Crystal record: Pd9Al2Ge (P4/mmm)

Pd9Al2Ge was modelled from Ni9Al2Ge (P4/mmm; itself made from Ni3Al by substitution) by replacing Ni by Pd.

How was it computed?
Structure relaxed by PBEsol in a DFT program. Relaxed separately: the machine-learned potential MACE-MPA-0.

Computing times, on virtual CPUs of a shared Intel Xeon (Granite Rapids) server
Method | k-points | One run
PBEsol | 9×9×3 | 71 s on 1 CPU
r2SCAN | 9×9×3 | 58 s on 1 CPU
MACE-MPA-0 | n/a | under 1 s on 1 CPU
One run is the wall time to compute the 12-atom cell from scratch, at fixed geometry with those k-points, plus any analysis of its bands, orbitals and charges, which differs between methods.

A machine-learned potential finds that this structure, once disturbed, distorts and gains at least 38 meV per atom. The density of states is a broadened average over interpolated bands, and can be 20% or more from the value at the Fermi level itself. The orbitals' densities at the program's own Fermi level add up to more than the PBEsol density of states. Two such values in three are over 10% too low, and some by half.

Where are the atoms?
The crystal is tetragonal (P4/mmm). Its primitive cell in extended XYZ format, in Å:
12
Lattice="0 0 3.8493 -3.8493 0 0 0 -11.6088 0" pbc="T T T"
Al 0 -9.687 0
Al 0 -1.921 0
Pd -1.925 0 0
Pd 0 0 1.925
Pd -1.925 -9.672 1.925
Pd -1.925 -3.856 0
Pd 0 -3.856 1.925
Pd -1.925 -1.937 1.925
Pd -1.925 -7.753 0
Pd 0 -7.753 1.925
Pd -1.925 -5.804 1.925
Ge 0 -5.804 0

What does the calculation predict?
Property | PBEsol | MACE-MPA-0
Formation energy (eV/atom) | −0.558 | −0.535
Volume per atom (Å³) | 14.33 | 15.13
Bulk modulus (GPa) | n/a | 151
Density of states within 0.4 eV of E_F (states/eV per atom) | 0.59 | n/a

It has no band gap in PBEsol, and the states at the Fermi level are mainly Pd d.

What is known of its stability?
At 0 K, MACE-MPA-0 finds it unstable, with imaginary vibration in a supercell of 48 atoms (down to 60i cm⁻¹).